NiGa3 (P42/mnm)

NiGa3 was derived from CoGa3 (P42/mnm) by replacing Co by Ni.

r2SCAN: meta-GGA DFT (our DFT code), gave the structure
HSE06: hybrid DFT (our DFT code), relaxed for itself
PBEsol: plane-wave DFT (our DFT code), relaxed for itself
PET-OMat-S: machine-learned potential, relaxed for itself

Computing times, on virtual CPUs of a shared Intel Xeon server
Method | k-points | One run
r2SCAN (our DFT code) | 5×5×5 | 1.8 min on 1 CPU
r2SCAN (GPAW) | 5×5×5 | not given
PBEsol (our DFT code) | 5×5×5 | 45 s on 1 CPU
r2SCAN (our DFT code, second run) | 5×5×5 | 59 s on 1 CPU
HSE06 (our DFT code) | 5×5×5 | 91 s on 8 CPUs
PET-OMat-S | n/a | under 1 s on 1 CPU
One run is the wall time to compute the 16-atom cell from scratch, at fixed geometry with those k-points, plus any analysis of its bands, orbitals and charges, which differs between methods.

The properties listed below are for a state with no moment on Ni. HSE06 tends to make a metal's bands too wide and its moments too large, so a GGA is often nearer to measurement. The density of states is a broadened average over interpolated bands, and can be 20% or more from the value at the Fermi level itself.

data_NiGa3
_symmetry_space_group_name_H-M 'P42/mnm'
_symmetry_Int_Tables_number 136
_cell_length_a 6.193
_cell_length_b 6.193
_cell_length_c 6.602
_cell_angle_alpha 90
_cell_angle_beta 90
_cell_angle_gamma 90
loop_
_atom_site_label
_atom_site_fract_x
_atom_site_fract_y
_atom_site_fract_z
Ni1 0.1572 0.1572 0
Ga1 0 0.5 0
Ga2 0.3445 0.3445 0.2632

Property | r2SCAN | HSE06 | PBEsol | PET-OMat-S
Formation energy (eV/atom) | −0.167 | −0.232 | −0.225 | −0.193
Volume per atom (Å³) | 15.83 | 15.93 | 15.67 | 16.47
Density of states within 0.4 eV of E_F (states/eV per atom) | 0.40 | 0.34 | 0.43 | n/a
Highest phonon at Γ (cm⁻¹) | n/a | n/a | 310 | 281

It has no band gap in r2SCAN, and the states at the Fermi level are mainly Ga p and Ni d. It has none in HSE06 either.

At 0 K, PBEsol finds a vibration that is very soft or unstable.